Hf2Mn3Ga (R-3m)

The starting structure is a calculated one from the Alexandria database (agm005684275).

The geometry is from r2SCAN (our DFT code, 500 eV cutoff) under symmetry constraints. Values from the hybrid HSE06 (our DFT code), PBEsol (our DFT code) and the machine-learned potential PET-OMat-S follow a separate relaxation.

Computing times, on virtual CPUs of a shared AMD EPYC server
Method | k-points | One run
r2SCAN (our DFT code) | 10×10×10 | 58 s on 1 CPU
r2SCAN (VASP) | 10×10×10 | not given
PBEsol (our DFT code) | 10×10×10 | 47 s on 1 CPU
mBEEF (VASP) | 10×10×10 | not given
r2SCAN (our DFT code, second run) | 10×10×10 | 36 s on 1 CPU
HSE06 (our DFT code) | 8×8×8 | 33 s on 8 CPUs
HISS (our DFT code) | 8×8×8 | 30 s on 8 CPUs
PET-OMat-S | n/a | under 1 s on 1 CPU
PBEsol+DMFT (w2dynamics) | 12×12×12 | not given
One run is the wall time to compute the 6-atom cell from scratch, at fixed geometry with those k-points, plus any analysis of its bands, orbitals and charges, which differs between methods. DMFT's k-points and times are for primitive cells, which can have fewer atoms, and one run covers its bands and all the iterations of its loop.

The properties listed below are for a state with no moment on Mn. The formation energy's elemental references include antiferromagnetic fcc Mn. HSE06 tends to make a metal's bands too wide and its moments too large, so a GGA is often nearer to measurement. The density of states is a broadened average over interpolated bands, and can be 20% or more from the value at the Fermi level itself.

The crystal is trigonal (R-3m). Its primitive cell in JSON:
{"lattice_angstrom": [[2.4389, 1.4081, 4.1663], [-2.4389, 1.4081, 4.1663], [0.0, -2.8162, 4.1663]], "species": ["Mn", "Mn", "Mn", "Ga", "Hf", "Hf"], "fractional": [[0.0, 0.0, 0.5], [0.5, 0.0, 0.0], [0.0, 0.5, 0.0], [0.0, 0.0, 0.0], [0.3811, 0.3811, 0.3811], [0.6189, 0.6189, 0.6189]]}

Property | r2SCAN | HSE06 | PBEsol | PET-OMat-S
Formation energy (eV/atom) | −0.116 | 0.643 | −0.345 | −0.343
Volume per atom (Å³) | 14.31 | 14.45 | 14.05 | 14.57
Bulk modulus (GPa) | n/a | 179 | 199 | 153
Density of states at E_F (states/eV per atom) | 0.78 | 0.46 | 0.96 | n/a
Shear modulus (GPa) | n/a | 76 | 86 | 68
Debye temperature from elasticity (K) | n/a | 354 | 374 | 335
Highest phonon at Γ (cm⁻¹) | 348 | 336 | 351 | 336

It has no band gap in r2SCAN, and the states at the Fermi level are mainly Mn d. It has none in HSE06 or HISS either. Dynamical mean-field theory (PBEsol+DMFT in w2dynamics; U = 6 eV and J = 0.76 eV on Mn d) describes the paramagnet at 600 K. Such results depend on U and J. The paramagnet is a Fermi liquid. It has a mass enhancement of 1.7 and unscreened d moments of up to 0.7 μB.

At 0 K, r2SCAN finds no imaginary vibration at the zone centre.